Relaxed structures: SnO

Sheets with different numbers of (001) layers were taken from layered SnO, stacked as in the bulk. Each sheet stands free in vacuum, and its atoms and in-plane lattice relaxed.

A sheet of SnO (P4/nmm), 1 layer, relaxed in r2SCAN+D3(BJ) (VASP):
4
Lattice="3.7666 0 0 0 3.7666 0 0 0 15.3199" pbc="T T F"
Sn 1.883 0 6.48
O 0 0 7.66
O 1.883 1.883 7.66
Sn 0 1.883 8.84

A sheet of SnO (P4/nmm), 1 layer, relaxed in LDA (CP2K):
4
Lattice="3.7453 0 0 0 3.7453 0 0 0 15.3199" pbc="T T F"
Sn 1.873 0 6.491
O 0 0 7.66
O 1.873 1.873 7.66
Sn 0 1.873 8.829

A sheet of SnO (P4/nmm), 2 layers, relaxed in r2SCAN+D3(BJ) (VASP):
8
Lattice="3.7824 0 0 0 3.7824 0 0 0 20.1646" pbc="T T F"
Sn 1.891 0 6.487
O 0 0 7.657
O 1.891 1.891 7.657
Sn 0 1.891 8.822
Sn 1.891 0 11.343
O 0 0 12.507
O 1.891 1.891 12.507
Sn 0 1.891 13.677

A sheet of SnO (P4/nmm), 2 layers, relaxed in LDA (CP2K):
8
Lattice="3.7625 0 0 0 3.7625 0 0 0 20.1646" pbc="T T F"
Sn 1.881 0 6.577
O 0 0 7.734
O 1.881 1.881 7.734
Sn 0 1.881 8.888
Sn 1.881 0 11.276
O 0 0 12.43
O 1.881 1.881 12.43
Sn 0 1.881 13.588

A sheet of SnO (P4/nmm), 3 layers, relaxed in r2SCAN+D3(BJ) (VASP):
12
Lattice="3.788 0 0 0 3.788 0 0 0 25.0093" pbc="T T F"
Sn 1.894 0 6.505
O 0 0 7.673
O 1.894 1.894 7.673
Sn 0 1.894 8.835
Sn 1.894 0 11.348
O 0 0 12.505
O 1.894 1.894 12.505
Sn 0 1.894 13.661
Sn 1.894 0 16.174
O 0 0 17.336
O 1.894 1.894 17.336
Sn 0 1.894 18.504

A sheet of SnO (P4/nmm), 3 layers, relaxed in LDA (CP2K):
12
Lattice="3.7673 0 0 0 3.7673 0 0 0 25.0093" pbc="T T F"
Sn 1.884 0 6.658
O 0 0 7.815
O 1.884 1.884 7.815
Sn 0 1.884 8.968
Sn 1.884 0 11.359
O 0 0 12.505
O 1.884 1.884 12.505
Sn 0 1.884 13.651
Sn 1.884 0 16.042
O 0 0 17.195
O 1.884 1.884 17.195
Sn 0 1.884 18.351
